Relaxed structures: Al

In pure Al, one Al atom in 40 (site 1 of 2) was replaced by Zn or Ge. All runs used one cell of 40 atoms, in which the atoms and the lattice relaxed.

Al (P4132), relaxed in r2SCAN:
{"group": "P4_132", "cell": {"a": 6.901}, "sites": [["Al", "8c", 0.0536, 0.0536, 0.0536], ["Al", "12d", 0.0551, 0.875, 0.6949]]}

Al (P4132), relaxed in PBEsol:
{"group": "P4_132", "cell": {"a": 6.938}, "sites": [["Al", "8c", 0.0535, 0.0535, 0.0535], ["Al", "12d", 0.0546, 0.875, 0.6954]]}

Al (P4132), relaxed in r2SCAN+D3(BJ)-ATM:
{"group": "P4_132", "cell": {"a": 6.866}, "sites": [["Al", "8c", 0.0541, 0.0541, 0.0541], ["Al", "12d", 0.0545, 0.875, 0.6955]]}

Zn substituting for Al (site 1 of 2) in Al (P4132), 1 in 40, relaxed in r2SCAN:
{"group": "R3", "cell": {"a": 9.743, "c": 23.888}, "sites": [["Al", "3a", 0, 0, 0.1524], ["Al", "3a", 0, 0, 0.4729], ["Al", "3a", 0, 0, 0.6519], ["Al", "9b", 0.0007, 0.5708, 0.8122], ["Al", "9b", 0.0025, 0.5719, 0.312], ["Al", "9b", 0.0359, 0.4638, 0.1158], ["Al", "9b", 0.0418, 0.4684, 0.6163], ["Al", "9b", 0.0595, 0.8696, 0.2529], ["Al", "9b", 0.0596, 0.869, 0.7523], ["Al", "9b", 0.1282, 0.3689, 0.342], ["Al", "9b", 0.1304, 0.3686, 0.8429], ["Al", "9b", 0.1532, 0.4863, 0.2291], ["Al", "9b", 0.1546, 0.4867, 0.7295], ["Al", "9b", 0.1896, 0.1296, 0.872], ["Al", "9b", 0.1908, 0.1313, 0.372], ["Zn", "3a", 0, 0, 0.976]]}

Zn substituting for Al (site 1 of 2) in Al (P4132), 1 in 40, relaxed in PBEsol:
{"group": "R3", "cell": {"a": 9.795, "c": 24.013}, "sites": [["Al", "3a", 0, 0, 0.1522], ["Al", "3a", 0, 0, 0.473], ["Al", "3a", 0, 0, 0.6518], ["Al", "9b", 0, 0.1799, 0.5624], ["Al", "9b", 0.0005, 0.5711, 0.8123], ["Al", "9b", 0.0017, 0.5717, 0.3121], ["Al", "9b", 0.0357, 0.4639, 0.1158], ["Al", "9b", 0.0421, 0.4689, 0.6164], ["Al", "9b", 0.0594, 0.8693, 0.253], ["Al", "9b", 0.0597, 0.8689, 0.7524], ["Al", "9b", 0.1284, 0.3687, 0.3419], ["Al", "9b", 0.1306, 0.3686, 0.8429], ["Al", "9b", 0.1548, 0.4876, 0.7293], ["Al", "9b", 0.1896, 0.1297, 0.872], ["Al", "9b", 0.1908, 0.1315, 0.3719], ["Zn", "3a", 0, 0, 0.9762]]}

Zn substituting for Al (site 1 of 2) in Al (P4132), 1 in 40, relaxed in r2SCAN+D3(BJ)-ATM:
{"group": "R3", "cell": {"a": 9.693, "c": 23.765}, "sites": [["Al", "3a", 0, 0, 0.1526], ["Al", "3a", 0, 0, 0.4727], ["Al", "3a", 0, 0, 0.6521], ["Al", "9b", 0.0007, 0.5712, 0.8123], ["Al", "9b", 0.0026, 0.5725, 0.312], ["Al", "9b", 0.0362, 0.4636, 0.1157], ["Al", "9b", 0.0422, 0.4683, 0.6163], ["Al", "9b", 0.0594, 0.8693, 0.253], ["Al", "9b", 0.0594, 0.8687, 0.7524], ["Al", "9b", 0.1279, 0.3691, 0.3421], ["Al", "9b", 0.1302, 0.3688, 0.8429], ["Al", "9b", 0.1536, 0.4868, 0.2291], ["Al", "9b", 0.155, 0.4871, 0.7295], ["Al", "9b", 0.1898, 0.1299, 0.8718], ["Al", "9b", 0.191, 0.1317, 0.3719], ["Zn", "3a", 0, 0, 0.9759]]}

Ge substituting for Al (site 1 of 2) in Al (P4132), 1 in 40, relaxed in r2SCAN:
{"group": "R3", "cell": {"a": 9.758, "c": 23.954}, "sites": [["Al", "3a", 0, 0, 0.1524], ["Al", "3a", 0, 0, 0.4727], ["Al", "3a", 0, 0, 0.6519], ["Al", "9b", 0.0015, 0.5715, 0.8119], ["Al", "9b", 0.0109, 0.5779, 0.3102], ["Al", "9b", 0.0364, 0.4636, 0.1159], ["Al", "9b", 0.0419, 0.4698, 0.6164], ["Al", "9b", 0.0577, 0.8681, 0.7521], ["Al", "9b", 0.0608, 0.8712, 0.253], ["Al", "9b", 0.1253, 0.3688, 0.3423], ["Al", "9b", 0.1304, 0.3682, 0.8432], ["Al", "9b", 0.1536, 0.4807, 0.7311], ["Al", "9b", 0.1551, 0.4854, 0.2288], ["Al", "9b", 0.1905, 0.1294, 0.8709], ["Al", "9b", 0.1918, 0.1329, 0.3721], ["Ge", "3a", 0, 0, 0.9793]]}

Ge substituting for Al (site 1 of 2) in Al (P4132), 1 in 40, relaxed in PBEsol:
{"group": "R3", "cell": {"a": 9.806, "c": 24.089}, "sites": [["Al", "3a", 0, 0, 0.3483], ["Al", "3a", 0, 0, 0.5273], ["Al", "3a", 0, 0, 0.8479], ["Al", "9b", 0.0025, 0.1806, 0.4379], ["Al", "9b", 0.0055, 0.1848, 0.9358], ["Al", "9b", 0.0349, 0.4641, 0.4902], ["Al", "9b", 0.0353, 0.459, 0.9911], ["Al", "9b", 0.0587, 0.8669, 0.6279], ["Al", "9b", 0.0609, 0.8704, 0.129], ["Al", "9b", 0.096, 0.7617, 0.5213], ["Al", "9b", 0.0989, 0.7559, 0.0228], ["Al", "9b", 0.1303, 0.3695, 0.2175], ["Al", "9b", 0.1364, 0.3746, 0.717], ["Al", "9b", 0.1898, 0.1321, 0.2477], ["Al", "9b", 0.1899, 0.1291, 0.7469], ["Ge", "3a", 0, 0, 0.0212]]}

Ge substituting for Al (site 1 of 2) in Al (P4132), 1 in 40, relaxed in r2SCAN+D3(BJ)-ATM:
{"group": "R3", "cell": {"a": 9.713, "c": 23.813}, "sites": [["Al", "3a", 0, 0, 0.1525], ["Al", "3a", 0, 0, 0.4725], ["Al", "3a", 0, 0, 0.6521], ["Al", "9b", 0.0015, 0.5719, 0.8119], ["Al", "9b", 0.0107, 0.5782, 0.3103], ["Al", "9b", 0.0367, 0.4634, 0.1158], ["Al", "9b", 0.042, 0.4695, 0.6163], ["Al", "9b", 0.0576, 0.8678, 0.7523], ["Al", "9b", 0.0606, 0.8709, 0.2531], ["Al", "9b", 0.1252, 0.3691, 0.3423], ["Al", "9b", 0.1303, 0.3685, 0.8433], ["Al", "9b", 0.1539, 0.4813, 0.731], ["Al", "9b", 0.1555, 0.4857, 0.2288], ["Al", "9b", 0.1906, 0.1296, 0.8709], ["Al", "9b", 0.1919, 0.1332, 0.372], ["Ge", "3a", 0, 0, 0.9789]]}
